Relaxed structures: Hf2TiVO8

A uniaxial stress strained Hf2TiVO8 along [001]. Positive strain is tensile. Indices refer to the conventional cell of the ordered crystal (Cm). The atoms and the rest of the lattice relaxed, so that the only stress is the imposed one.

Hf2TiVO8 (Cm), spin-polarized, relaxed in r2SCAN (VASP):
{"group": "Cm", "cell": {"a": 12.628, "b": 3.857, "c": 6.736, "beta": 106.81}, "sites": [["Hf", "2a", 0.3019, 0.5, 0.7047], ["Hf", "2a", 0.3986, 0.5, 0.2888], ["O", "2a", 0.0664, 0, 0.3855], ["O", "2a", 0.1343, 0.5, 0.7183], ["O", "2a", 0.1381, 0, 0.0144], ["O", "2a", 0.2342, 0.5, 0.3487], ["O", "2a", 0.2567, 0, 0.6511], ["O", "2a", 0.3514, 0, 0.2993], ["O", "2a", 0.377, 0.5, 0.9943], ["O", "2a", 0.4485, 0.5, 0.6311], ["Ti", "2a", 0.1, 0, 0.693], ["V", "2a", 0.193, 0, 0.271]]}

Hf2TiVO8 (Cm), spin-polarized, relaxed in PBEsol (GPAW):
{"group": "Cm", "cell": {"a": 12.645, "b": 3.867, "c": 6.732, "beta": 106.84}, "sites": [["Hf", "2a", 0.301, 0.5, 0.7028], ["Hf", "2a", 0.3981, 0.5, 0.2899], ["O", "2a", 0.0673, 0, 0.3855], ["O", "2a", 0.1342, 0.5, 0.7196], ["O", "2a", 0.1394, 0, 0.0157], ["O", "2a", 0.2335, 0.5, 0.3468], ["O", "2a", 0.2555, 0, 0.6479], ["O", "2a", 0.3504, 0, 0.3015], ["O", "2a", 0.3789, 0.5, 0.9939], ["O", "2a", 0.4493, 0.5, 0.6315], ["Ti", "2a", 0.1004, 0, 0.6933], ["V", "2a", 0.1921, 0, 0.2717]]}

Hf2TiVO8 (Cm), -0.75% uniaxial strain along [001], spin-polarized, relaxed in r2SCAN (VASP):
{"group": "Cm", "cell": {"a": 12.642, "b": 3.862, "c": 6.686, "beta": 106.34}, "sites": [["Hf", "2a", 0.3002, 0.5, 0.7037], ["Hf", "2a", 0.3995, 0.5, 0.2892], ["O", "2a", 0.0666, 0, 0.3847], ["O", "2a", 0.1332, 0.5, 0.7182], ["O", "2a", 0.1393, 0, 0.0149], ["O", "2a", 0.235, 0.5, 0.3486], ["O", "2a", 0.2557, 0, 0.6495], ["O", "2a", 0.3524, 0, 0.3001], ["O", "2a", 0.3767, 0.5, 0.9931], ["O", "2a", 0.448, 0.5, 0.6322], ["Ti", "2a", 0.0989, 0, 0.6934], ["V", "2a", 0.1944, 0, 0.2724]]}

Hf2TiVO8 (Cm), -0.75% uniaxial strain along [001], spin-polarized, relaxed in PBEsol (GPAW):
{"group": "Cm", "cell": {"a": 12.66, "b": 3.872, "c": 6.682, "beta": 106.38}, "sites": [["Hf", "2a", 0.2993, 0.5, 0.702], ["Hf", "2a", 0.3989, 0.5, 0.2904], ["O", "2a", 0.0675, 0, 0.3847], ["O", "2a", 0.1332, 0.5, 0.7195], ["O", "2a", 0.1407, 0, 0.0159], ["O", "2a", 0.2342, 0.5, 0.3466], ["O", "2a", 0.2546, 0, 0.6466], ["O", "2a", 0.3513, 0, 0.3022], ["O", "2a", 0.3788, 0.5, 0.9927], ["O", "2a", 0.4489, 0.5, 0.6327], ["Ti", "2a", 0.0993, 0, 0.6936], ["V", "2a", 0.1934, 0, 0.273]]}

Hf2TiVO8 (Cm), -1.5% uniaxial strain along [001], spin-polarized, relaxed in r2SCAN (VASP):
{"group": "Cm", "cell": {"a": 12.655, "b": 3.867, "c": 6.635, "beta": 105.86}, "sites": [["Hf", "2a", 0.2986, 0.5, 0.7029], ["Hf", "2a", 0.4003, 0.5, 0.2897], ["O", "2a", 0.0668, 0, 0.384], ["O", "2a", 0.1322, 0.5, 0.7181], ["O", "2a", 0.1405, 0, 0.0152], ["O", "2a", 0.2358, 0.5, 0.3484], ["O", "2a", 0.2547, 0, 0.6481], ["O", "2a", 0.3534, 0, 0.3008], ["O", "2a", 0.3765, 0.5, 0.9921], ["O", "2a", 0.4476, 0.5, 0.6333], ["Ti", "2a", 0.0978, 0, 0.6937], ["V", "2a", 0.1958, 0, 0.2738]]}

Hf2TiVO8 (Cm), -1.5% uniaxial strain along [001], spin-polarized, relaxed in PBEsol (GPAW):
{"group": "Cm", "cell": {"a": 12.673, "b": 3.877, "c": 6.631, "beta": 105.89}, "sites": [["Hf", "2a", 0.2977, 0.5, 0.7014], ["Hf", "2a", 0.3998, 0.5, 0.2909], ["O", "2a", 0.0677, 0, 0.3839], ["O", "2a", 0.132, 0.5, 0.7194], ["O", "2a", 0.142, 0, 0.0161], ["O", "2a", 0.235, 0.5, 0.3463], ["O", "2a", 0.2537, 0, 0.6455], ["O", "2a", 0.3523, 0, 0.3029], ["O", "2a", 0.3786, 0.5, 0.9916], ["O", "2a", 0.4484, 0.5, 0.6339], ["Ti", "2a", 0.0982, 0, 0.6938], ["V", "2a", 0.1947, 0, 0.2743]]}

Hf2TiVO8 (Cm), -2.25% uniaxial strain along [001], spin-polarized, relaxed in r2SCAN (VASP):
{"group": "Cm", "cell": {"a": 12.668, "b": 3.872, "c": 6.585, "beta": 105.38}, "sites": [["Hf", "2a", 0.0988, 0, 0.7098], ["Hf", "2a", 0.2031, 0, 0.2977], ["O", "2a", 0.0529, 0, 0.3656], ["O", "2a", 0.1239, 0, 0.009], ["O", "2a", 0.1456, 0.5, 0.6985], ["O", "2a", 0.2462, 0.5, 0.3532], ["O", "2a", 0.2634, 0, 0.6518], ["O", "2a", 0.3582, 0.5, 0.9844], ["O", "2a", 0.369, 0, 0.282], ["O", "2a", 0.4329, 0.5, 0.6168], ["Ti", "2a", 0.4033, 0.5, 0.3061], ["V", "2a", 0.3028, 0.5, 0.7249]]}

Hf2TiVO8 (Cm), -2.25% uniaxial strain along [001], spin-polarized, relaxed in PBEsol (GPAW):
{"group": "Cm", "cell": {"a": 12.687, "b": 3.882, "c": 6.581, "beta": 105.38}, "sites": [["Hf", "2a", 0.0993, 0, 0.7087], ["Hf", "2a", 0.2041, 0, 0.2991], ["O", "2a", 0.0521, 0, 0.3649], ["O", "2a", 0.1217, 0, 0.0096], ["O", "2a", 0.1466, 0.5, 0.6964], ["O", "2a", 0.2473, 0.5, 0.3555], ["O", "2a", 0.2641, 0, 0.6539], ["O", "2a", 0.3566, 0.5, 0.9837], ["O", "2a", 0.3693, 0, 0.2807], ["O", "2a", 0.4321, 0.5, 0.6169], ["Ti", "2a", 0.403, 0.5, 0.3062], ["V", "2a", 0.3038, 0.5, 0.7245]]}

Hf2TiVO8 (Cm), -2.25% uniaxial strain along [001], other dimensions held, spin-polarized, relaxed in r2SCAN (VASP):
{"group": "Cm", "cell": {"a": 12.605, "b": 3.857, "c": 6.585, "beta": 106.45}, "sites": [["Hf", "2a", 0.1004, 0, 0.7104], ["Hf", "2a", 0.2011, 0, 0.2978], ["O", "2a", 0.0523, 0, 0.3667], ["O", "2a", 0.1195, 0, 0.008], ["O", "2a", 0.1475, 0.5, 0.7], ["O", "2a", 0.2448, 0.5, 0.3529], ["O", "2a", 0.2656, 0, 0.6531], ["O", "2a", 0.3614, 0.5, 0.986], ["O", "2a", 0.3671, 0, 0.28], ["O", "2a", 0.4336, 0.5, 0.6164], ["Ti", "2a", 0.4016, 0.5, 0.3042], ["V", "2a", 0.3052, 0.5, 0.7246]]}

Hf2TiVO8 (Cm), -2.25% uniaxial strain along [001], other dimensions held, spin-polarized, relaxed in PBEsol (GPAW):
{"group": "Cm", "cell": {"a": 12.622, "b": 3.867, "c": 6.581, "beta": 106.48}, "sites": [["Hf", "2a", 0.1011, 0, 0.7093], ["Hf", "2a", 0.202, 0, 0.2989], ["O", "2a", 0.0515, 0, 0.3661], ["O", "2a", 0.1168, 0, 0.0083], ["O", "2a", 0.1487, 0.5, 0.6979], ["O", "2a", 0.2458, 0.5, 0.355], ["O", "2a", 0.2665, 0, 0.6555], ["O", "2a", 0.36, 0.5, 0.9854], ["O", "2a", 0.3672, 0, 0.2787], ["O", "2a", 0.4327, 0.5, 0.6166], ["Ti", "2a", 0.4012, 0.5, 0.3039], ["V", "2a", 0.3064, 0.5, 0.7243]]}
